Relaxed structures: RuNi2Si6

Films of RuNi2Si6 with (001) faces were cut to different thicknesses. Each has the bulk's composition, and bare surfaces. Indices refer to the conventional cell of the ordered crystal (Immm). On the cubic axes of the simpler crystal in which Ni and Ru aren't told apart, (001) is of the type {110}. The in-plane lattice was held at the bulk's, and all atoms relaxed.

The (001) surface of RuNi2Si6 (Immm), 5.8 Å film, relaxed in PBE:
9
Lattice="5.5778 0 0 0 3.8464 0 0 0 16.9733" pbc="T T F"
Si 1.496 0 6.554
Si 4.082 0 6.554
Ni 2.789 1.923 6.555
Ru 0 0 8.487
Si 1.494 1.923 8.487
Si 4.084 1.923 8.487
Si 1.496 0 10.419
Si 4.082 0 10.419
Ni 2.789 1.923 10.419

The (001) surface of RuNi2Si6 (Immm), 11.7 Å film, relaxed in PBE:
18
Lattice="5.5778 0 0 0 3.8464 0 0 0 22.819" pbc="T T F"
Ni 2.789 1.923 6.417
Si 1.264 0 6.459
Si 4.313 0 6.459
Si 1.493 1.923 8.349
Si 4.085 1.923 8.349
Ru 0 0 8.63
Ni 2.789 1.923 10.363
Si 1.436 0 10.527
Si 4.142 0 10.527
Si 1.353 1.923 12.292
Si 4.225 1.923 12.292
Ni 0 0 12.456
Ru 2.789 1.923 14.189
Si 1.296 0 14.469
Si 4.281 0 14.469
Ni 0 0 16.402
Si 1.524 1.923 16.36
Si 4.053 1.923 16.36

The (001) surface of RuNi2Si6 (Immm), 17.5 Å film, relaxed in PBE:
27
Lattice="5.5778 0 0 0 3.8464 0 0 0 28.6646" pbc="T T F"
Ni 2.789 1.923 6.485
Si 1.45 0 6.553
Si 4.127 0 6.553
Si 1.502 1.923 8.446
Si 4.076 1.923 8.446
Ru 0 0 8.535
Si 1.427 0 10.489
Si 4.151 0 10.489
Ni 2.789 1.923 10.459
Si 1.359 1.923 12.34
Si 4.218 1.923 12.34
Ni 0 0 12.362
Si 1.287 0 14.332
Si 4.291 0 14.332
Ru 2.789 1.923 14.332
Ni 0 0 16.302
Si 1.359 1.923 16.324
Si 4.218 1.923 16.324
Si 1.427 0 18.175
Si 4.151 0 18.175
Ni 2.789 1.923 18.205
Ru 0 0 20.13
Si 1.502 1.923 20.219
Si 4.076 1.923 20.219
Si 1.45 0 22.112
Si 4.127 0 22.112
Ni 2.789 1.923 22.179
